Relaxed structures: PtPd3Te8

In PtPd3Te8, a fraction x of the Te atoms was replaced by Se. Every composition used one cell of 12 atoms with 8 of these sites, and the atoms and the lattice relaxed.

PtPd3Te8 (C2/m), relaxed in rev-vdW-DF2 (Quantum ESPRESSO):
{"group": "C2/m", "cell": {"a": 10.34, "b": 8.172, "c": 8.749, "beta": 125.97}, "sites": [["Pd", "2a", 0, 0, 0], ["Pd", "4f", 0.25, 0.25, 0.5], ["Pt", "2b", 0, 0.5, 0], ["Te", "4i", 0.0318, 0, 0.3334], ["Te", "4i", 0.0348, 0.5, 0.3329], ["Te", "8j", 0.217, 0.2512, 0.1643]]}

PtPd3Te5Se3 (P1), relaxed in rev-vdW-DF2 (Quantum ESPRESSO):
12
Lattice="5.0541 -3.9794 -0.0068 5.0523 3.9772 0.0002 -5.0297 0.0072 6.8928" pbc="T T T"
Pt 5.033 0.03 0.018
Pd 5.023 3.943 0.03
Te 6.45 -1.984 1.12
Te 6.512 1.981 1.156
Se -1.31 0.016 2.293
Se 3.781 0 2.267
Pd 5 -1.984 3.434
Pd 5.004 1.992 3.395
Te 1.34 -0.003 4.578
Te 6.416 0.007 4.581
Te -1.406 -1.977 5.751
Se -1.298 1.98 5.802

PtPd3Te4Se4 (Cm), relaxed in rev-vdW-DF2 (Quantum ESPRESSO):
{"group": "Cm", "cell": {"a": 9.963, "b": 7.883, "c": 8.422, "beta": 125.77}, "sites": [["Pd", "2a", 0.494, 0.5, 0.0004], ["Pd", "4b", 0.2435, 0.25, 0.4996], ["Pt", "2a", 0.4956, 0, 0.0001], ["Se", "2a", 0.0343, 0, 0.3352], ["Se", "2a", 0.0368, 0.5, 0.3321], ["Se", "4b", 0.2861, 0.2475, 0.8386], ["Te", "2a", 0.4683, 0, 0.6647], ["Te", "2a", 0.4704, 0.5, 0.6648], ["Te", "4b", 0.2207, 0.2503, 0.1631]]}

PtPd3Te2Se6 (P1), relaxed in rev-vdW-DF2 (Quantum ESPRESSO):
12
Lattice="4.9709 -3.8524 0.0032 4.9791 3.8632 -0.014 -4.9546 -0.0203 6.6769" pbc="T T T"
Pt 4.986 -0.024 0.01
Se 6.356 -1.907 1.089
Se 6.25 1.924 1.078
Te -1.425 -0.011 2.232
Se 3.741 -0.014 2.212
Pd 5.024 -1.896 3.316
Pd 5.005 1.892 3.347
Se 6.372 -0.002 4.44
Se 1.252 0.002 4.453
Se -1.252 -1.943 5.594
Te -1.424 1.911 5.568
Pd 0.059 -3.841 6.66

PtPd3Se8 (C2/m), relaxed in r2SCAN+D3(BJ) (VASP):
{"group": "C2/m", "cell": {"a": 9.853, "b": 7.486, "c": 8.142, "beta": 127.08}, "sites": [["Pd", "2a", 0, 0, 0], ["Pd", "4f", 0.25, 0.25, 0.5], ["Pt", "2b", 0, 0.5, 0], ["Se", "4i", 0.0343, 0, 0.3328], ["Se", "4i", 0.0372, 0.5, 0.3325], ["Se", "8j", 0.2144, 0.2513, 0.1648]]}

PtPd3Se8 (C2/m), relaxed in rev-vdW-DF2 (Quantum ESPRESSO):
{"group": "C2/m", "cell": {"a": 9.736, "b": 7.559, "c": 8.15, "beta": 126.44}, "sites": [["Pd", "2a", 0, 0, 0], ["Pd", "4f", 0.25, 0.25, 0.5], ["Pt", "2b", 0, 0.5, 0], ["Se", "4i", 0.0323, 0, 0.3334], ["Se", "4i", 0.035, 0.5, 0.3324], ["Se", "8j", 0.2165, 0.2515, 0.1641]]}
